Relaxed structures: Be4Mg2SeTe5

Hydrostatic pressure was applied to Be4Mg2SeTe5. The atoms and the lattice relaxed at each pressure.

Be4Mg2SeTe5 (Cm), at 1 GPa, relaxed in r2SCAN (VASP):
{"group": "Cm", "cell": {"a": 13.648, "b": 4.089, "c": 11.755, "beta": 115.76}, "sites": [["Be", "2a", 0.001, 0, 0.0104], ["Be", "2a", 0.1605, 0.5, 0.3287], ["Be", "2a", 0.3315, 0, 0.6655], ["Be", "2a", 0.3466, 0, 0.1806], ["Mg", "2a", 0.1665, 0.5, 0.843], ["Mg", "2a", 0.4919, 0.5, 0.4719], ["Se", "2a", 0.0045, 0.5, 0.352], ["Te", "2a", 0.1694, 0, 0.6966], ["Te", "2a", 0.1736, 0, 0.2123], ["Te", "2a", 0.3223, 0.5, 0.5399], ["Te", "2a", 0.3476, 0.5, 0.0661], ["Te", "2a", 0.4847, 0, 0.883]]}

Be4Mg2SeTe5 (Cm), at 1 GPa, relaxed in PBEsol (VASP):
{"group": "Cm", "cell": {"a": 13.56, "b": 4.055, "c": 11.692, "beta": 115.92}, "sites": [["Be", "2a", 0.1539, 0.5, 0.8199], ["Be", "2a", 0.1681, 0.5, 0.334], ["Be", "2a", 0.3384, 0, 0.6715], ["Be", "2a", 0.4985, 0.5, 0.9887], ["Mg", "2a", 0.0099, 0, 0.5297], ["Mg", "2a", 0.3343, 0, 0.1566], ["Se", "2a", 0.4946, 0, 0.6497], ["Te", "2a", 0.0166, 0.5, 0.116], ["Te", "2a", 0.1515, 0, 0.933], ["Te", "2a", 0.1785, 0, 0.4592], ["Te", "2a", 0.3252, 0.5, 0.7875], ["Te", "2a", 0.3308, 0.5, 0.3045]]}

Be4Mg2SeTe5 (Cm), at 2 GPa, relaxed in r2SCAN (VASP):
{"group": "Cm", "cell": {"a": 13.572, "b": 4.064, "c": 11.693, "beta": 115.8}, "sites": [["Be", "2a", 0.1537, 0.5, 0.8195], ["Be", "2a", 0.1683, 0.5, 0.3344], ["Be", "2a", 0.3393, 0, 0.6713], ["Be", "2a", 0.4989, 0.5, 0.9894], ["Mg", "2a", 0.0085, 0, 0.5284], ["Mg", "2a", 0.3337, 0, 0.157], ["Se", "2a", 0.4953, 0, 0.6481], ["Te", "2a", 0.0154, 0.5, 0.1169], ["Te", "2a", 0.1524, 0, 0.9339], ["Te", "2a", 0.1776, 0, 0.4599], ["Te", "2a", 0.3261, 0.5, 0.7877], ["Te", "2a", 0.3308, 0.5, 0.3037]]}

Be4Mg2SeTe5 (Cm), at 2 GPa, relaxed in PBEsol (VASP):
{"group": "Cm", "cell": {"a": 13.485, "b": 4.03, "c": 11.633, "beta": 115.99}, "sites": [["Be", "2a", 0.0018, 0, 0.0117], ["Be", "2a", 0.1621, 0.5, 0.3287], ["Be", "2a", 0.3322, 0, 0.6663], ["Be", "2a", 0.346, 0, 0.18], ["Mg", "2a", 0.1653, 0.5, 0.8432], ["Mg", "2a", 0.4894, 0.5, 0.4697], ["Se", "2a", 0.0058, 0.5, 0.3502], ["Te", "2a", 0.1688, 0, 0.695], ["Te", "2a", 0.1752, 0, 0.2128], ["Te", "2a", 0.3217, 0.5, 0.5413], ["Te", "2a", 0.3484, 0.5, 0.0668], ["Te", "2a", 0.4833, 0, 0.8843]]}

Be4Mg2SeTe5 (Cm), at 3 GPa, relaxed in r2SCAN (VASP):
{"group": "Cm", "cell": {"a": 13.502, "b": 4.041, "c": 11.636, "beta": 115.84}, "sites": [["Be", "2a", 0.1539, 0.5, 0.8196], ["Be", "2a", 0.1681, 0.5, 0.3342], ["Be", "2a", 0.3389, 0, 0.6712], ["Be", "2a", 0.4987, 0.5, 0.9892], ["Mg", "2a", 0.0089, 0, 0.5288], ["Mg", "2a", 0.334, 0, 0.157], ["Se", "2a", 0.495, 0, 0.6482], ["Te", "2a", 0.0156, 0.5, 0.1167], ["Te", "2a", 0.1525, 0, 0.9339], ["Te", "2a", 0.1775, 0, 0.4596], ["Te", "2a", 0.3258, 0.5, 0.7875], ["Te", "2a", 0.331, 0.5, 0.304]]}

Be4Mg2SeTe5 (Cm), at 3 GPa, relaxed in PBEsol (VASP):
{"group": "Cm", "cell": {"a": 13.416, "b": 4.007, "c": 11.578, "beta": 116.06}, "sites": [["Be", "2a", 0.1541, 0.5, 0.8202], ["Be", "2a", 0.1676, 0.5, 0.3333], ["Be", "2a", 0.3374, 0, 0.6711], ["Be", "2a", 0.498, 0.5, 0.9879], ["Mg", "2a", 0.0113, 0, 0.5311], ["Mg", "2a", 0.3352, 0, 0.1571], ["Se", "2a", 0.4938, 0, 0.6499], ["Te", "2a", 0.0168, 0.5, 0.1153], ["Te", "2a", 0.1518, 0, 0.9334], ["Te", "2a", 0.178, 0, 0.4582], ["Te", "2a", 0.3243, 0.5, 0.7869], ["Te", "2a", 0.3316, 0.5, 0.3055]]}
